Relaxed structures: ScCuO2

The amount of P in ScCuO2 was varied, by putting it in place of one O atom in cells of 32 and 8 atoms. In each cell the atoms and the lattice relaxed.

P substituting for O in ScCuO2 (P63/mmc), 6.25% P, relaxed in PBEsol:
32
Lattice="3.2198 0 5.5768 -6.4249 -0.231 -0.0084 -0.4118 -11.2831 0.2377" pbc="T T T"
Sc -3.689 -5.924 0.217
Sc -0.438 -5.507 0.245
Cu -0.814 -2.735 0.463
O -4.637 -1.242 0.785
O -1.35 -0.937 0.772
Cu -4.69 -3.105 0.913
O -5.236 -4.875 1.191
P -2.376 -3.873 1.364
O -3.52 -10.489 2.025
Cu -3.554 -8.684 2.044
Cu -0.339 -8.492 2.021
O -0.418 -6.671 2.02
O -0.246 -10.302 2.057
O -3.601 -6.877 2.072
Sc -4.659 -0.311 2.682
Sc -1.431 -0.154 2.672
Sc 1.174 -5.664 3.033
Sc -2.039 -5.924 3.076
Cu -3.143 -3.105 3.594
O -3.005 -1.242 3.612
O 0.176 -1.184 3.609
Cu -0.213 -2.981 3.833
O -3.655 -4.875 3.928
O -0.47 -4.805 3.982
O 1.309 -10.302 4.75
O -1.844 -10.439 4.775
Cu 1.293 -8.492 4.848
Cu -1.974 -8.65 4.85
O -2.07 -6.85 4.906
O 1.256 -6.671 4.918
Sc 0.184 -0.154 5.469
Sc -3.444 -11.428 5.699

P substituting for O in ScCuO2 (P63/mmc), 25% P, relaxed in PBEsol:
8
Lattice="1.6088 0 2.7865 -3.2176 0 0 0 -12.3904 0" pbc="T T T"
Sc 0 -12.283 0
Sc 0 -6.71 0
P -1.609 -4.838 0.929
Cu -1.609 -2.717 0.929
O -1.609 -0.872 0.929
O 0 -11.254 1.858
Cu 0 -9.451 1.858
O 0 -7.631 1.858
